Computed properties of HfTaNbWC4 (Cm)

HfTaNbWC4 was modelled from HfNb2WC4 (Cm; itself made from NbC by substitution) by replacing 50% of the Nb by Ta in an ordered pattern.

r2SCAN: meta-GGA DFT, gave the structure
HSE06: hybrid DFT, relaxed for itself
PET-OMat-S: machine-learned potential, relaxed for itself

Computing times, on virtual CPUs of a shared AMD EPYC server
Method | k-points | One run
r2SCAN | 13×13×8 | 2.5 min on 2 CPUs
r2SCAN+SOC | 13×13×8 | 2.9 min on 4 CPUs
HSE06 | 11×11×7 | 2 min on 8 CPUs
PET-OMat-S | n/a | under 1 s on 1 CPU
One run is the wall time to compute the 8-atom cell from scratch, at fixed geometry with those k-points, plus any analysis of its bands, orbitals and charges, which differs between methods.

The formation energy's elemental references include diamond-cubic C. HSE06 tends to make a metal's bands too wide and its moments too large, so a GGA is often nearer to measurement. The density of states is a broadened average over interpolated bands, and can be 20% or more from the value at the Fermi level itself.

data_HfTaNbWC4
_symmetry_space_group_name_H-M 'Cm'
_symmetry_Int_Tables_number 8
_cell_length_a 10.503
_cell_length_b 3.165
_cell_length_c 5.486
_cell_angle_alpha 90
_cell_angle_beta 100.06
_cell_angle_gamma 90
loop_
_atom_site_label
_atom_site_fract_x
_atom_site_fract_y
_atom_site_fract_z
C1 0.1254 0 0.366
C2 0.8771 0 0.6243
C3 0.6209 0 0.8835
C4 0.3764 0 0.1266
Ta1 0.7519 0 0.2549
Nb1 0.5004 0 0.4942
Hf1 0.2492 0 0.7529
W1 0.9987 0 0.9976

Method | Formation energy (eV/atom) | Volume per atom (Å³) | Bulk modulus (GPa) | Density of states within 0.4 eV of E_F (states/eV per atom)
r2SCAN | −0.628 | 11.22 | 318 | 0.30
HSE06 | −0.595 | 11.09 | n/a | 0.25
PET-OMat-S | −0.524 | 11.35 | 286 | n/a

It has no band gap in r2SCAN, and the states at the Fermi level are mainly W d, C p and Nb d. It has none in HSE06 either.

At 0 K, PBEsol in a DFT program finds no imaginary vibration at the zone centre, though PET-OMat-S finds it unstable, with imaginary vibration in a supercell of 64 atoms (down to 60i cm⁻¹).